Relaxed structures: ScS

One point defect at a time was put into ScS: S vacancy; Sc vacancy; C interstitial. The perfect cell has 32 atoms. Its lattice was held, and the atoms relaxed.

A neutral S vacancy in ScS (Fm-3m), 32-atom cell, relaxed in PBE (VASP):
{"group": "Im-3m", "cell": {"a": 10.444}, "sites": [["S", "6b", 0, 0, 0.5], ["S", "24h", 0, 0.2489, 0.2489], ["Sc", "8c", 0.25, 0.25, 0.25], ["Sc", "12d", 0, 0.25, 0.5], ["Sc", "12e", 0, 0, 0.2556]]}

A neutral Sc vacancy in ScS (Fm-3m), 32-atom cell, relaxed in PBE (VASP):
{"group": "Im-3m", "cell": {"a": 10.444}, "sites": [["S", "8c", 0.25, 0.25, 0.25], ["S", "12d", 0, 0.25, 0.5], ["S", "12e", 0, 0, 0.2491], ["Sc", "6b", 0, 0, 0.5], ["Sc", "24h", 0, 0.2493, 0.2493]]}

A neutral C interstitial in ScS (Fm-3m), 32-atom cell, relaxed in PBE (VASP):
{"group": "Fmm2", "cell": {"a": 10.444, "b": 14.769, "c": 14.769}, "sites": [["C", "4a", 0, 0, 0.9474], ["S", "4a", 0, 0, 0.0638], ["S", "4a", 0, 0, 0.2549], ["S", "4a", 0, 0, 0.4993], ["S", "4a", 0, 0, 0.7419], ["S", "8c", 0, 0.2439, 0.7561], ["S", "8c", 0, 0.2474, 0.9992], ["S", "16e", 0.2486, 0.1258, 0.3735], ["S", "16e", 0.2493, 0.1243, 0.6232], ["Sc", "8b", 0.25, 0.25, 0.2481], ["Sc", "8b", 0.25, 0.25, 0.4993], ["Sc", "8c", 0, 0.123, 0.871], ["Sc", "8c", 0, 0.1284, 0.3761], ["Sc", "8c", 0, 0.1292, 0.6245], ["Sc", "8c", 0, 0.1443, 0.1381], ["Sc", "8d", 0.2149, 0, 0.9909], ["Sc", "8d", 0.25, 0, 0.7497]]}
